Tetragonal Mg2ScCu3 from first principles

Mg2ScCu3 was modelled from Mg2ScPd3 (P4/mmm) by replacing Pd by Cu.

How was it computed?
Structure relaxed by r2SCAN in a DFT program. Relaxed separately: the hybrid HSE06, PBEsol and the machine-learned potential MACE-MPA-0.

Computing times, on virtual CPUs of a shared Intel Xeon server
Method | k-points | One run
r2SCAN | 11×11×4 | 45 s on 1 CPU
PBEsol | 11×11×4 | 54 s on 1 CPU
r2SCAN (second run) | 11×11×4 | 39 s on 1 CPU
HSE12 | 9×9×3 | 48 s on 4 CPUs
HSE06 | 9×9×3 | 43 s on 4 CPUs
MACE-MPA-0 | n/a | under 1 s on 1 CPU
One run is the wall time to compute the 6-atom cell from scratch, at fixed geometry with those k-points, plus any analysis of its bands, orbitals and charges, which differs between methods.

HSE06 tends to make a metal's bands too wide and its moments too large, so a GGA is often nearer to measurement. The density of states is a broadened average over interpolated bands, and can be 20% or more from the value at the Fermi level itself.

What does the calculation predict?
Property | r2SCAN | HSE06 | PBEsol | MACE-MPA-0
Formation energy (eV/atom) | −0.133 | −0.147 | −0.128 | −0.154
Volume per atom (Å³) | 15.86 | 16.45 | 15.64 | 16.22
Bulk modulus (GPa) | n/a | 71 | 80 | 67
Density of states at E_F (states/eV per atom) | 0.43 | 0.33 | 0.46 | n/a
Shear modulus (GPa) | n/a | n/a | 36 | 35
Debye temperature from elasticity (K) | n/a | n/a | 355 | 352
Highest phonon at Γ (cm⁻¹) | 270 | 262 | 268 | 245

It has no band gap in r2SCAN. It has none in HSE12 or HSE06 either.

What is known of its stability?
At 0 K, r2SCAN finds no imaginary vibration at the zone centre.

Where are the atoms?
data_Mg2ScCu3
_symmetry_space_group_name_H-M 'P4/mmm'
_symmetry_Int_Tables_number 123
_cell_length_a 3.155
_cell_length_b 3.155
_cell_length_c 9.563
_cell_angle_alpha 90
_cell_angle_beta 90
_cell_angle_gamma 90
loop_
_atom_site_label
_atom_site_fract_x
_atom_site_fract_y
_atom_site_fract_z
Mg1 0 0 0.3365
Sc1 0 0 0
Cu1 0.5 0.5 0.5
Cu2 0.5 0.5 0.1727